RuIr5Ga4 (P4/mmm)

The starting structure is a calculated one from the Alexandria database (agm003639381).

Our DFT code relaxed the cell in r2SCAN, with our DFT code's soft PAW datasets, plane waves to 500 eV, Gaussian smearing of 0.1 eV. That geometry also served for the hybrid HSE06 (our DFT code). A copy was also relaxed with PBEsol (our DFT code) and the machine-learned potential SevenNet-l3i5.

Computing times, on virtual CPUs of a shared AMD EPYC server
Method | k-points | One run
r2SCAN (our DFT code) | 11×11×2 | 62 s on 1 CPU
r2SCAN (VASP) | 11×11×2 | not given
PBEsol (our DFT code) | 11×11×2 | 48 s on 1 CPU
r2SCAN+SOC (our DFT code) | 11×11×2 | 70 s on 2 CPUs
v2-sregTM (VASP) | 11×11×2 | not given
HSE06 (our DFT code) | 10×10×2 | 44 s on 6 CPUs
SevenNet-l3i5 | n/a | under 1 s on 1 CPU
One run is the wall time to compute the 10-atom cell from scratch, at fixed geometry with those k-points, plus any analysis of its bands, orbitals and charges, which differs between methods.

HSE06 tends to make a metal's bands too wide and its moments too large, so a GGA is often nearer to measurement. The density of states is a broadened average over interpolated bands, and can be 20% or more from the value at the Fermi level itself.

Tetragonal, P4/mmm (No. 123), with a = 2.844 Å, c = 17.202 Å
Ga 2g (0, 0, 0.2066), 2g (0, 0, 0.4023)
Ru 1a (0, 0, 0)
Ir 1d (1/2, 1/2, 1/2), 2h (1/2, 1/2, 0.1052), 2h (1/2, 1/2, 0.3045)

Property | r2SCAN | HSE06 | PBEsol | SevenNet-l3i5
Formation energy (eV/atom) | −0.293 | n/a | −0.267 | −0.291
Volume per atom (Å³) | 13.91 | n/a | 13.80 | 14.47
Bulk modulus (GPa) | n/a | n/a | 262 | 254
Density of states at E_F (states/eV per atom) | 0.46 | 0.34 | 0.51 | n/a
Shear modulus (GPa) | n/a | n/a | 93 | 51
Debye temperature from elasticity (K) | n/a | n/a | 335 | 251
Highest phonon at Γ (cm⁻¹) | n/a | n/a | 242 | 262

It has no band gap in r2SCAN, and the states at the Fermi level are mainly Ir d and Ru d. It has none in HSE06 either.

At 0 K, PBEsol finds no imaginary vibration at the zone centre, though SevenNet-l3i5 finds it unstable, with imaginary vibration in a supercell of 40 atoms (down to 47i cm⁻¹).